Crystal record: HfIr2In (I4/mmm)

The starting structure is a calculated one from the Open Quantum Materials Database.

The geometry is from r2SCAN (our DFT code, 500 eV cutoff) under symmetry constraints. Values from the hybrid HSE06 (our DFT code) follow a separate relaxation.

Computing times, on virtual CPUs of a shared AMD EPYC server
Method | k-points | One run
r2SCAN (our DFT code) | 13×13×13 | 58 s on 1 CPU
OFR2 (VASP) | 13×13×13 | not given
r2SCAN+SOC (our DFT code) | 13×13×13 | 1.8 min on 4 CPUs
HSE06 (our DFT code) | 11×11×11 | 38 s on 8 CPUs
HISS (our DFT code) | 11×11×11 | 37 s on 8 CPUs
One run is the wall time to compute the 4-atom cell from scratch, at fixed geometry with those k-points, plus any analysis of its bands, orbitals and charges, which differs between methods.

The plasma energy is the unscreened one, from the bands' slopes on the Fermi surface, which was sampled on a fine grid of its own, and not on the k-mesh. It is not the plasmon's energy, which is shifted by transitions between bands. Among metals that have been measured, Drude fits to optical data mostly come within 10% of such values for simple and noble metals. They are up to about 40% lower for transition metals and their compounds, and lower still for strongly correlated ones. The mean over directions is a root mean square, and can be far from the value in any one direction: here the values in the basal plane and along c differ by a factor of up to 3.6. Spin-orbit coupling can matter with Hf and Ir: in tests on metals with 5d elements, it lowered the plasma energy by 5% typically and 17% at most. The resistivity is only the part that phonons cause in a perfect, ordered crystal, by the Boltzmann equation with harmonic phonons and no thermal expansion. In tests, half of 74 compounds measured 1.1 to 2 times r2SCAN's value, or 1.2 to 2.1 times PBEsol's, in part from their defects. A quarter measured more, carbides often several times as much, and a few about a third less than was computed. Spin-orbit coupling is left out, and can matter with Hf or Ir: in tests with Ta, W, Re, Ir and Pt, leaving it out put the resistivity 4 to 36% low. The mean over directions is the inverse of the mean conductivity, and is near a polycrystal's value. HSE06 tends to make a metal's bands too wide and its moments too large, so a GGA is often nearer to measurement.

The crystal is tetragonal, I4/mmm (No. 139), with a = 4.315 Å, c = 7.241 Å. Its sites are In 2b (0, 0, 1/2); Hf 2a (0, 0, 0); Ir 4d (0, 1/2, 1/4).

Property | r2SCAN | HSE06
Formation energy (eV/atom) | −0.756 | −0.844
Volume per atom (Å³) | 16.85 | 16.78
Resistivity from phonons at 300 K (mean over directions), in μΩ cm | 7.7 | n/a
Drude plasma energy (mean over directions), in eV | 5.40 | n/a

It has no band gap in r2SCAN. It has none in HSE06 or HISS either. Local-orbital BLYP in the program SIESTA disagrees on the volume per atom, giving 18.04 Å³.

At 0 K, r2SCAN finds no imaginary vibration in a supercell of 256 atoms.